Relaxed structures: Y2PtNiBi2

In Y2PtNiBi2, one Ni atom in 4 was replaced by Co, Ag or Au. All runs used one cell of 24 atoms, in which the atoms and the lattice relaxed.

Y2PtNiBi2 (R3m), relaxed in PBE (VASP):
{"group": "R3m", "cell": {"a": 4.687, "c": 22.962}, "sites": [["Bi", "3a", 0, 0, 0.0035], ["Bi", "3a", 0, 0, 0.4971], ["Ni", "3a", 0, 0, 0.1246], ["Pt", "3a", 0, 0, 0.6251], ["Y", "3a", 0, 0, 0.2481], ["Y", "3a", 0, 0, 0.7517]]}

Co substituting for Ni in Y2PtNiBi2 (R3m), 1 in 4, relaxed in PBE (VASP):
{"group": "R3m", "cell": {"a": 9.36, "c": 22.999}, "sites": [["Bi", "3a", 0, 0, 0.0029], ["Bi", "3a", 0, 0, 0.4945], ["Bi", "9b", 0.0038, 0.5019, 0.0034], ["Bi", "9b", 0.1667, 0.3334, 0.8295], ["Co", "3a", 0, 0, 0.3758], ["Ni", "9b", 0.0013, 0.5006, 0.3752], ["Pt", "3a", 0, 0, 0.8748], ["Pt", "9b", 0.1673, 0.3346, 0.2087], ["Y", "3a", 0, 0, 0.2533], ["Y", "3a", 0, 0, 0.7475], ["Y", "9b", 0.0009, 0.5005, 0.2525], ["Y", "9b", 0.1673, 0.3346, 0.0812]]}

Ag substituting for Ni in Y2PtNiBi2 (R3m), 1 in 4, relaxed in PBE (VASP):
{"group": "R3m", "cell": {"a": 9.448, "c": 23.182}, "sites": [["Ag", "3a", 0, 0, 0.6251], ["Bi", "3a", 0, 0, 0.4993], ["Bi", "3a", 0, 0, 0.998], ["Bi", "9b", 0.0108, 0.5054, 0.9981], ["Bi", "9b", 0.1677, 0.3354, 0.8366], ["Ni", "9b", 0.0013, 0.5006, 0.6243], ["Pt", "3a", 0, 0, 0.1247], ["Pt", "9b", 0.1675, 0.335, 0.4588], ["Y", "3a", 0, 0, 0.2505], ["Y", "3a", 0, 0, 0.7531], ["Y", "9b", 0.0008, 0.5004, 0.7485], ["Y", "9b", 0.1727, 0.3453, 0.5836]]}

Au substituting for Ni in Y2PtNiBi2 (R3m), 1 in 4, relaxed in PBE (VASP):
{"group": "R3m", "cell": {"a": 9.456, "c": 23.156}, "sites": [["Au", "3a", 0, 0, 0.1252], ["Bi", "3a", 0, 0, 0.4974], ["Bi", "3a", 0, 0, 0.9979], ["Bi", "9b", 0.0146, 0.5073, 0.4984], ["Bi", "9b", 0.167, 0.334, 0.3366], ["Ni", "9b", 0.0007, 0.5004, 0.1244], ["Pt", "3a", 0, 0, 0.6247], ["Pt", "9b", 0.1673, 0.3347, 0.9588], ["Y", "3a", 0, 0, 0.2515], ["Y", "3a", 0, 0, 0.7498], ["Y", "9b", 0.0023, 0.5011, 0.2487], ["Y", "9b", 0.1702, 0.3404, 0.0842]]}
